Relaxed structures: Y2Ti2O5S2

Hydrostatic pressure was applied to Y2Ti2O5S2. The atoms and the lattice relaxed at each pressure.

Y2Ti2O5S2 (I4/mmm), relaxed in PBEsol (VASP):
{"group": "I4/mmm", "cell": {"a": 3.755, "c": 22.692}, "sites": [["O", "2a", 0, 0, 0], ["O", "8g", 0, 0.5, 0.1003], ["S", "4e", 0, 0, 0.2058], ["Ti", "4e", 0, 0, 0.0793], ["Y", "4e", 0, 0, 0.333]]}

Y2Ti2O5S2 (I4/mmm), relaxed in LDA (Quantum ESPRESSO):
{"group": "I4/mmm", "cell": {"a": 3.725, "c": 22.493}, "sites": [["O", "2a", 0, 0, 0], ["O", "8g", 0, 0.5, 0.1005], ["S", "4e", 0, 0, 0.206], ["Ti", "4e", 0, 0, 0.0795], ["Y", "4e", 0, 0, 0.333]]}

Y2Ti2O5S2 (I4/mmm), at 4 GPa, relaxed in PBEsol (VASP):
{"group": "I4/mmm", "cell": {"a": 3.727, "c": 22.453}, "sites": [["O", "2a", 0, 0, 0], ["O", "8g", 0, 0.5, 0.1007], ["S", "4e", 0, 0, 0.2063], ["Ti", "4e", 0, 0, 0.0797], ["Y", "4e", 0, 0, 0.3324]]}

Y2Ti2O5S2 (I4/mmm), at 8 GPa, relaxed in PBEsol (VASP):
{"group": "I4/mmm", "cell": {"a": 3.701, "c": 22.254}, "sites": [["O", "2a", 0, 0, 0], ["O", "8g", 0, 0.5, 0.101], ["S", "4e", 0, 0, 0.2067], ["Ti", "4e", 0, 0, 0.08], ["Y", "4e", 0, 0, 0.3319]]}

Y2Ti2O5S2 (I4/mmm), at 12 GPa, relaxed in PBEsol (VASP):
{"group": "I4/mmm", "cell": {"a": 3.677, "c": 22.079}, "sites": [["O", "2a", 0, 0, 0], ["O", "8g", 0, 0.5, 0.1012], ["S", "4e", 0, 0, 0.2071], ["Ti", "4e", 0, 0, 0.0802], ["Y", "4e", 0, 0, 0.3316]]}

Y2Ti2O5S2 (I4/mmm), at 12 GPa, relaxed in LDA (Quantum ESPRESSO):
{"group": "I4/mmm", "cell": {"a": 3.652, "c": 21.935}, "sites": [["O", "2a", 0, 0, 0], ["O", "8g", 0, 0.5, 0.1014], ["S", "4e", 0, 0, 0.2071], ["Ti", "4e", 0, 0, 0.0802], ["Y", "4e", 0, 0, 0.3317]]}

Y2Ti2O5S2 (I4/mmm), at 12 GPa, relaxed in r2SCAN (VASP):
{"group": "I4/mmm", "cell": {"a": 3.699, "c": 22.28}, "sites": [["O", "2a", 0, 0, 0], ["O", "8g", 0, 0.5, 0.1005], ["S", "4e", 0, 0, 0.2064], ["Ti", "4e", 0, 0, 0.0796], ["Y", "4e", 0, 0, 0.332]]}
